Crystal record: Li2Ga2Se3Te (C2)

Li2Ga2Se3Te was derived from Cu2Ga2S3Te (C2) by replacing Cu by Li, then replacing S by Se.

We optimised the atoms and lattice with plane-wave PBEsol in VASP, keeping the symmetry. For comparison we relaxed it with the hybrid HSE06 (VASP), the machine-learned potential SevenNet-0 and r2SCAN (GPAW).

Computing times, on virtual CPUs of a shared Intel Xeon server
Method | k-points | One run
PBEsol (VASP) | 5×5×5 | not given
r2SCAN (GPAW) | 5×5×5 | 3.6 min on 2 CPUs
RS-DDH (VASP) | 3×3×3 | not given
HSE06 (VASP) | 3×3×3 | not given
SevenNet-0 | n/a | under 1 s on 1 CPU
One run is the wall time to compute the 8-atom cell from scratch, at fixed geometry with those k-points, plus any analysis of its bands, orbitals and charges, which differs between methods. One run of RS-DDH (VASP) leaves out the run for its permittivity. Semilocal runs correct the energies, forces and stresses of HSE06 (VASP) for a coarse k-mesh, and a single run's time leaves them out.

Spin-orbit coupling is left out of the properties listed below, though the crystal holds Te. The HSE06 k-mesh is coarse, which can put its gap about 0.05 eV off.

The crystal is monoclinic (C2). Its primitive cell in fractional coordinates:
a, b, c = 6.872, 6.872, 6.04 Å; α, β, γ = 114.74°, 114.74°, 50.81°
Se 0.2348 0.7652 0.5
Se 0.9698 0.529 0.7252
Se 0.471 0.0302 0.2748
Li 0.1349 0.1415 0.8698
Li 0.8585 0.8651 0.1302
Ga 0.5935 0.6596 0.3843
Ga 0.3404 0.4065 0.6157
Te 0.7225 0.2775 0

Li has 3 Se at 2.52 to 2.55 and 1 Te at 2.73 Å; Ga has 3 Se at 2.42 to 2.43 and 1 Te at 2.60 Å.

Property | PBEsol | HSE06 | SevenNet-0 | r2SCAN
Band gap (eV) | 1.95 | 2.94 | n/a | 2.50
Formation energy (eV/atom) | −0.802 | −0.967 | −0.841 | −0.972
Volume per atom (Å³) | 24.49 | 24.89 | 25.65 | 24.96
Mean static permittivity | 9.2 | n/a | n/a | n/a
Bulk modulus (GPa) | 36 | n/a | 30 | 37
Harmonic-mean electron mass (m_e) | 0.229 | 0.258 | n/a | 0.276

In PBEsol the gap is direct; the valence edge is mainly Se p and Te p; the conduction edge is mainly Ga s, Se s and Se p.

At 0 K, PBEsol finds no imaginary vibration at the zone centre.